Relaxed structures: Sr2HfSnO6

In Sr2HfSnO6, every Sr atom was replaced by Ca, Ba or Pb. Each began in the structure of Sr2HfSnO6, and the atoms and the lattice relaxed within its symmetry.

Ca2HfSnO6 (Fm-3m), unstable to distortion according to a learned potential, relaxed in PBE (Quantum ESPRESSO):
{"group": "Fm-3m", "cell": {"a": 8.173}, "sites": [["Ca", "8c", 0.25, 0.25, 0.25], ["Hf", "4b", 0, 0, 0.5], ["O", "24e", 0, 0, 0.2493], ["Sn", "4a", 0, 0, 0]]}

Ca2HfSnO6 (Fm-3m), held on the lattice of Sr2HfSnO6, relaxed in PBE (Quantum ESPRESSO):
{"group": "Fm-3m", "cell": {"a": 8.254}, "sites": [["Ca", "8c", 0.25, 0.25, 0.25], ["Hf", "4b", 0, 0, 0.5], ["O", "24e", 0, 0, 0.2495], ["Sn", "4a", 0, 0, 0]]}
